Relaxed structures: Ta4MoSi3C8

In Ta4MoSi3C8, one C atom in 24 (site 4 of 8) was replaced by B, N or Ge. All runs used one cell of 48 atoms, in which the atoms and the lattice relaxed.

Ta4MoSi3C8 (P3m1), relaxed in r2SCAN:
{"group": "P3m1", "cell": {"a": 3.222, "c": 22.349}, "sites": [["C", "1a", 0, 0, 0.3646], ["C", "1a", 0, 0, 0.8742], ["C", "1b", "1/3", "2/3", 0.007], ["C", "1b", "1/3", "2/3", 0.2533], ["C", "1b", "1/3", "2/3", 0.4981], ["C", "1b", "1/3", "2/3", 0.7629], ["C", "1c", "2/3", "1/3", 0.1187], ["C", "1c", "2/3", "1/3", 0.63], ["Mo", "1a", 0, 0, 0.9692], ["Si", "1b", "1/3", "2/3", 0.0932], ["Si", "1b", "1/3", "2/3", 0.34], ["Si", "1b", "1/3", "2/3", 0.8491], ["Ta", "1a", 0, 0, 0.4622], ["Ta", "1b", "1/3", "2/3", 0.5922], ["Ta", "1c", "2/3", "1/3", 0.215], ["Ta", "1c", "2/3", "1/3", 0.7221]]}

Ta4MoSi3C8 (P3m1), relaxed in r2SCAN+D3(BJ):
{"group": "P3m1", "cell": {"a": 3.212, "c": 22.288}, "sites": [["C", "1a", 0, 0, 0.3644], ["C", "1a", 0, 0, 0.8742], ["C", "1b", "1/3", "2/3", 0.1186], ["C", "1b", "1/3", "2/3", 0.6301], ["C", "1c", "2/3", "1/3", 0.0071], ["C", "1c", "2/3", "1/3", 0.2534], ["C", "1c", "2/3", "1/3", 0.498], ["C", "1c", "2/3", "1/3", 0.7632], ["Mo", "1a", 0, 0, 0.9692], ["Si", "1c", "2/3", "1/3", 0.0932], ["Si", "1c", "2/3", "1/3", 0.34], ["Si", "1c", "2/3", "1/3", 0.8493], ["Ta", "1a", 0, 0, 0.462], ["Ta", "1b", "1/3", "2/3", 0.2149], ["Ta", "1b", "1/3", "2/3", 0.7222], ["Ta", "1c", "2/3", "1/3", 0.5921]]}

B substituting for C (site 4 of 8) in Ta4MoSi3C8 (P3m1), 1 in 24, relaxed in r2SCAN:
{"group": "P31m", "cell": {"a": 5.589, "c": 22.384}, "sites": [["B", "1a", 0, 0, 0.003], ["C", "1a", 0, 0, 0.2543], ["C", "1a", 0, 0, 0.4984], ["C", "1a", 0, 0, 0.7628], ["C", "2b", "1/3", "2/3", 0.0082], ["C", "2b", "1/3", "2/3", 0.2539], ["C", "2b", "1/3", "2/3", 0.498], ["C", "2b", "1/3", "2/3", 0.7618], ["C", "3c", 0, 0.334, 0.6297], ["C", "3c", 0, 0.3354, 0.1202], ["C", "3c", 0, 0.6652, 0.8729], ["C", "3c", 0, 0.6666, 0.365], ["Mo", "3c", 0, 0.6531, 0.9679], ["Si", "1a", 0, 0, 0.095], ["Si", "1a", 0, 0, 0.3405], ["Si", "1a", 0, 0, 0.8494], ["Si", "2b", "1/3", "2/3", 0.0938], ["Si", "2b", "1/3", "2/3", 0.3405], ["Si", "2b", "1/3", "2/3", 0.8485], ["Ta", "1a", 0, 0, 0.5925], ["Ta", "2b", "1/3", "2/3", 0.592], ["Ta", "3c", 0, 0.3324, 0.7217], ["Ta", "3c", 0, 0.3331, 0.2157], ["Ta", "3c", 0, 0.667, 0.4625]]}

B substituting for C (site 4 of 8) in Ta4MoSi3C8 (P3m1), 1 in 24, relaxed in PBEsol:
{"group": "P31m", "cell": {"a": 5.56, "c": 22.338}, "sites": [["B", "1a", 0, 0, 0.003], ["C", "1a", 0, 0, 0.2544], ["C", "1a", 0, 0, 0.4986], ["C", "1a", 0, 0, 0.7631], ["C", "2b", "1/3", "2/3", 0.0081], ["C", "2b", "1/3", "2/3", 0.254], ["C", "2b", "1/3", "2/3", 0.4982], ["C", "2b", "1/3", "2/3", 0.7621], ["C", "3c", 0, 0.3341, 0.6296], ["C", "3c", 0, 0.3353, 0.1201], ["C", "3c", 0, 0.6653, 0.8733], ["C", "3c", 0, 0.6666, 0.3651], ["Mo", "3c", 0, 0.6524, 0.9674], ["Si", "1a", 0, 0, 0.0953], ["Si", "1a", 0, 0, 0.3409], ["Si", "1a", 0, 0, 0.8497], ["Si", "2b", "1/3", "2/3", 0.094], ["Si", "2b", "1/3", "2/3", 0.3408], ["Si", "2b", "1/3", "2/3", 0.8488], ["Ta", "1a", 0, 0, 0.5924], ["Ta", "2b", "1/3", "2/3", 0.5919], ["Ta", "3c", 0, 0.3324, 0.7214], ["Ta", "3c", 0, 0.333, 0.2153], ["Ta", "3c", 0, 0.667, 0.4621]]}

B substituting for C (site 4 of 8) in Ta4MoSi3C8 (P3m1), 1 in 24, relaxed in r2SCAN+D3(BJ):
{"group": "P31m", "cell": {"a": 5.569, "c": 22.32}, "sites": [["B", "1a", 0, 0, 0.0031], ["C", "1a", 0, 0, 0.2543], ["C", "1a", 0, 0, 0.4983], ["C", "1a", 0, 0, 0.7631], ["C", "2b", "1/3", "2/3", 0.0084], ["C", "2b", "1/3", "2/3", 0.254], ["C", "2b", "1/3", "2/3", 0.498], ["C", "2b", "1/3", "2/3", 0.7621], ["C", "3c", 0, 0.334, 0.6298], ["C", "3c", 0, 0.3353, 0.1201], ["C", "3c", 0, 0.6653, 0.873], ["C", "3c", 0, 0.6666, 0.3648], ["Mo", "3c", 0, 0.6531, 0.9678], ["Si", "1a", 0, 0, 0.095], ["Si", "1a", 0, 0, 0.3405], ["Si", "1a", 0, 0, 0.8496], ["Si", "2b", "1/3", "2/3", 0.0939], ["Si", "2b", "1/3", "2/3", 0.3405], ["Si", "2b", "1/3", "2/3", 0.8486], ["Ta", "1a", 0, 0, 0.5924], ["Ta", "2b", "1/3", "2/3", 0.5919], ["Ta", "3c", 0, 0.3324, 0.7218], ["Ta", "3c", 0, 0.3331, 0.2156], ["Ta", "3c", 0, 0.667, 0.4622]]}

N substituting for C (site 4 of 8) in Ta4MoSi3C8 (P3m1), 1 in 24, relaxed in r2SCAN:
{"group": "P31m", "cell": {"a": 5.572, "c": 22.357}, "sites": [["C", "1a", 0, 0, 0.2528], ["C", "1a", 0, 0, 0.4976], ["C", "1a", 0, 0, 0.7627], ["C", "2b", "1/3", "2/3", 0.0054], ["C", "2b", "1/3", "2/3", 0.2532], ["C", "2b", "1/3", "2/3", 0.4982], ["C", "2b", "1/3", "2/3", 0.7634], ["C", "3c", 0, 0.3321, 0.6301], ["C", "3c", 0, 0.3334, 0.1178], ["C", "3c", 0, 0.6667, 0.8744], ["C", "3c", 0, 0.6668, 0.3643], ["Mo", "3c", 0, 0.6763, 0.9695], ["N", "1a", 0, 0, 0.014], ["Si", "1a", 0, 0, 0.0943], ["Si", "1a", 0, 0, 0.3397], ["Si", "1a", 0, 0, 0.8503], ["Si", "2b", "1/3", "2/3", 0.0923], ["Si", "2b", "1/3", "2/3", 0.3398], ["Si", "2b", "1/3", "2/3", 0.8494], ["Ta", "1a", 0, 0, 0.5916], ["Ta", "2b", "1/3", "2/3", 0.5924], ["Ta", "3c", 0, 0.3336, 0.7223], ["Ta", "3c", 0, 0.3337, 0.2147], ["Ta", "3c", 0, 0.6661, 0.4619]]}

N substituting for C (site 4 of 8) in Ta4MoSi3C8 (P3m1), 1 in 24, relaxed in PBEsol:
{"group": "P31m", "cell": {"a": 5.544, "c": 22.314}, "sites": [["C", "1a", 0, 0, 0.2529], ["C", "1a", 0, 0, 0.4975], ["C", "1a", 0, 0, 0.7631], ["C", "2b", "1/3", "2/3", 0.0053], ["C", "2b", "1/3", "2/3", 0.2532], ["C", "2b", "1/3", "2/3", 0.4985], ["C", "2b", "1/3", "2/3", 0.7638], ["C", "3c", 0, 0.3316, 0.6301], ["C", "3c", 0, 0.3335, 0.1177], ["C", "3c", 0, 0.6667, 0.8749], ["C", "3c", 0, 0.6668, 0.3644], ["Mo", "3c", 0, 0.6765, 0.9692], ["N", "1a", 0, 0, 0.0135], ["Si", "1a", 0, 0, 0.0946], ["Si", "1a", 0, 0, 0.34], ["Si", "1a", 0, 0, 0.8505], ["Si", "2b", "1/3", "2/3", 0.0925], ["Si", "2b", "1/3", "2/3", 0.3401], ["Si", "2b", "1/3", "2/3", 0.8497], ["Ta", "1a", 0, 0, 0.5912], ["Ta", "2b", "1/3", "2/3", 0.5923], ["Ta", "3c", 0, 0.3336, 0.722], ["Ta", "3c", 0, 0.3337, 0.2142], ["Ta", "3c", 0, 0.6657, 0.4615]]}

N substituting for C (site 4 of 8) in Ta4MoSi3C8 (P3m1), 1 in 24, relaxed in r2SCAN+D3(BJ):
{"group": "P31m", "cell": {"a": 5.553, "c": 22.295}, "sites": [["C", "1a", 0, 0, 0.2529], ["C", "1a", 0, 0, 0.4975], ["C", "1a", 0, 0, 0.763], ["C", "2b", "1/3", "2/3", 0.0055], ["C", "2b", "1/3", "2/3", 0.2533], ["C", "2b", "1/3", "2/3", 0.4982], ["C", "2b", "1/3", "2/3", 0.7637], ["C", "3c", 0, 0.3321, 0.6303], ["C", "3c", 0, 0.3335, 0.1177], ["C", "3c", 0, 0.6666, 0.8744], ["C", "3c", 0, 0.6668, 0.3642], ["Mo", "3c", 0, 0.6766, 0.9694], ["N", "1a", 0, 0, 0.0141], ["Si", "1a", 0, 0, 0.0945], ["Si", "1a", 0, 0, 0.3396], ["Si", "1a", 0, 0, 0.8505], ["Si", "2b", "1/3", "2/3", 0.0923], ["Si", "2b", "1/3", "2/3", 0.3397], ["Si", "2b", "1/3", "2/3", 0.8495], ["Ta", "1a", 0, 0, 0.5915], ["Ta", "2b", "1/3", "2/3", 0.5923], ["Ta", "3c", 0, 0.3335, 0.7224], ["Ta", "3c", 0, 0.3338, 0.2146], ["Ta", "3c", 0, 0.6661, 0.4617]]}

Ge substituting for C (site 4 of 8) in Ta4MoSi3C8 (P3m1), 1 in 24, relaxed in r2SCAN:
{"group": "P31m", "cell": {"a": 5.59, "c": 22.555}, "sites": [["C", "1a", 0, 0, 0.2568], ["C", "1a", 0, 0, 0.4987], ["C", "1a", 0, 0, 0.7619], ["C", "2b", "1/3", "2/3", 0.0164], ["C", "2b", "1/3", "2/3", 0.2563], ["C", "2b", "1/3", "2/3", 0.4983], ["C", "2b", "1/3", "2/3", 0.76], ["C", "3c", 0, 0.334, 0.6289], ["C", "3c", 0, 0.3346, 0.1248], ["C", "3c", 0, 0.6662, 0.8695], ["C", "3c", 0, 0.6666, 0.3664], ["Ge", "1a", 0, 0, 0.9906], ["Mo", "3c", 0, 0.4995, 0.9582], ["Si", "1a", 0, 0, 0.0989], ["Si", "1a", 0, 0, 0.3421], ["Si", "1a", 0, 0, 0.847], ["Si", "2b", "1/3", "2/3", 0.0982], ["Si", "2b", "1/3", "2/3", 0.342], ["Si", "2b", "1/3", "2/3", 0.8461], ["Ta", "1a", 0, 0, 0.5921], ["Ta", "2b", "1/3", "2/3", 0.5916], ["Ta", "3c", 0, 0.3319, 0.7203], ["Ta", "3c", 0, 0.333, 0.2186], ["Ta", "3c", 0, 0.6671, 0.4631]]}

Ge substituting for C (site 4 of 8) in Ta4MoSi3C8 (P3m1), 1 in 24, relaxed in PBEsol:
{"group": "P31m", "cell": {"a": 5.567, "c": 22.467}, "sites": [["C", "1a", 0, 0, 0.2567], ["C", "1a", 0, 0, 0.4989], ["C", "1a", 0, 0, 0.7626], ["C", "2b", "1/3", "2/3", 0.0155], ["C", "2b", "1/3", "2/3", 0.2561], ["C", "2b", "1/3", "2/3", 0.4986], ["C", "2b", "1/3", "2/3", 0.7609], ["C", "3c", 0, 0.3338, 0.629], ["C", "3c", 0, 0.3344, 0.1241], ["C", "3c", 0, 0.6666, 0.3665], ["C", "3c", 0, 0.6672, 0.8707], ["Ge", "1a", 0, 0, 0.9894], ["Mo", "3c", 0, 0.4961, 0.9576], ["Si", "1a", 0, 0, 0.0986], ["Si", "1a", 0, 0, 0.3424], ["Si", "1a", 0, 0, 0.8477], ["Si", "2b", "1/3", "2/3", 0.0979], ["Si", "2b", "1/3", "2/3", 0.3422], ["Si", "2b", "1/3", "2/3", 0.8466], ["Ta", "1a", 0, 0, 0.5922], ["Ta", "2b", "1/3", "2/3", 0.5918], ["Ta", "3c", 0, 0.3319, 0.7205], ["Ta", "3c", 0, 0.3329, 0.218], ["Ta", "3c", 0, 0.667, 0.4629]]}

Ge substituting for C (site 4 of 8) in Ta4MoSi3C8 (P3m1), 1 in 24, relaxed in r2SCAN+D3(BJ):
{"group": "P31m", "cell": {"a": 5.571, "c": 22.491}, "sites": [["C", "1a", 0, 0, 0.257], ["C", "1a", 0, 0, 0.4986], ["C", "1a", 0, 0, 0.7622], ["C", "2b", "1/3", "2/3", 0.0164], ["C", "2b", "1/3", "2/3", 0.2564], ["C", "2b", "1/3", "2/3", 0.4983], ["C", "2b", "1/3", "2/3", 0.7603], ["C", "3c", 0, 0.3339, 0.6291], ["C", "3c", 0, 0.3343, 0.1246], ["C", "3c", 0, 0.6664, 0.8696], ["C", "3c", 0, 0.6666, 0.3663], ["Ge", "1a", 0, 0, 0.9904], ["Mo", "3c", 0, 0.4982, 0.9581], ["Si", "1a", 0, 0, 0.0986], ["Si", "1a", 0, 0, 0.3421], ["Si", "1a", 0, 0, 0.8473], ["Si", "2b", "1/3", "2/3", 0.0982], ["Si", "2b", "1/3", "2/3", 0.342], ["Si", "2b", "1/3", "2/3", 0.8462], ["Ta", "1a", 0, 0, 0.592], ["Ta", "2b", "1/3", "2/3", 0.5916], ["Ta", "3c", 0, 0.3318, 0.7205], ["Ta", "3c", 0, 0.3328, 0.2184], ["Ta", "3c", 0, 0.667, 0.4629]]}
